Monoclinic NiCu2Ag2 from first principles

This crystal was modelled from NiCu4 (I4/m) by replacing 50% of the Cu by Ag in an ordered pattern.

How was it computed?
Structure relaxed by r2SCAN in our DFT code. Relaxed separately: the hybrid HSE06 (our DFT code) and PBEsol (our DFT code).

Computing times, on virtual CPUs of a shared AMD EPYC server
Method | k-points | One run
r2SCAN (our DFT code) | 11×11×11 | 3.5 min on 1 CPU
r2SCAN (VASP) | 11×11×11 | not given
PBEsol (our DFT code) | 11×11×11 | 2.1 min on 1 CPU
SCAN (VASP) | 11×11×11 | not given
mBEEF (VASP) | 11×11×11 | not given
HSE06 (our DFT code) | 9×9×9 | 64 s on 8 CPUs
RPA@r2SCAN (VASP) | n/a | not given
One run is the wall time to compute the 5-atom cell from scratch, at fixed geometry with those k-points, plus any analysis of its bands, orbitals and charges, which differs between methods. The RPA's time for a cell covers about twenty starts of its program, on the primitive cell and several k-meshes, which count as one run.

The properties listed below are for a state with no moment on Ni. HSE06 tends to make a metal's bands too wide and its moments too large, so a GGA is often nearer to measurement. The density of states is a broadened average over interpolated bands, and can be 20% or more from the value at the Fermi level itself.

What does the calculation predict?
Property | Method and value
Formation energy (eV/atom) | r2SCAN gives 0.186, HSE06 gives 0.177, PBEsol gives 0.149
Volume per atom (Å³) | r2SCAN gives 13.55, HSE06 gives 13.95, PBEsol gives 13.27
Bulk modulus (GPa) | HSE06 gives 119, PBEsol gives 154
Density of states within 0.4 eV of E_F (states/eV per atom) | r2SCAN gives 0.51, HSE06 gives 0.30, PBEsol gives 0.55
Shear modulus (GPa) | PBEsol gives 40
Debye temperature from elasticity (K) | PBEsol gives 285

It has no band gap in r2SCAN. It has none in HSE06 either. The force field EAM has no result, as it relaxes the crystal to another structure.

What is known of its stability?
At 0 K, r2SCAN finds no imaginary vibration at the zone centre. In r2SCAN it is unstable against its elements. The RPA's numerical error is about 5 meV per atom in a crystal with a clear gap and 15 in one without, or at times three times that, so it doesn't resolve smaller differences. Its formation energies count from magnetic elements whose own energies can be 0.1 to 0.2 eV per atom off. In RPA@r2SCAN (VASP), at the r2SCAN geometry, this crystal's formation energy from the elements is 0.130 eV/atom, and its energy of mixing from NiCu4 and NiAg4 in the I4/m structure is 58.6 meV/atom.

Where are the atoms?
data_NiCu2Ag2
_symmetry_space_group_name_H-M 'Cm'
_symmetry_Int_Tables_number 8
_cell_length_a 8.375
_cell_length_b 3.798
_cell_length_c 5.871
_cell_angle_alpha 90
_cell_angle_beta 133.48
_cell_angle_gamma 90
loop_
_atom_site_label
_atom_site_fract_x
_atom_site_fract_y
_atom_site_fract_z
Ni1 0.0005 0 0.987
Ag1 0.2055 0 0.5995
Cu1 0.7971 0 0.398
Cu2 0.6017 0 0.815
Ag2 0.3952 0 0.2004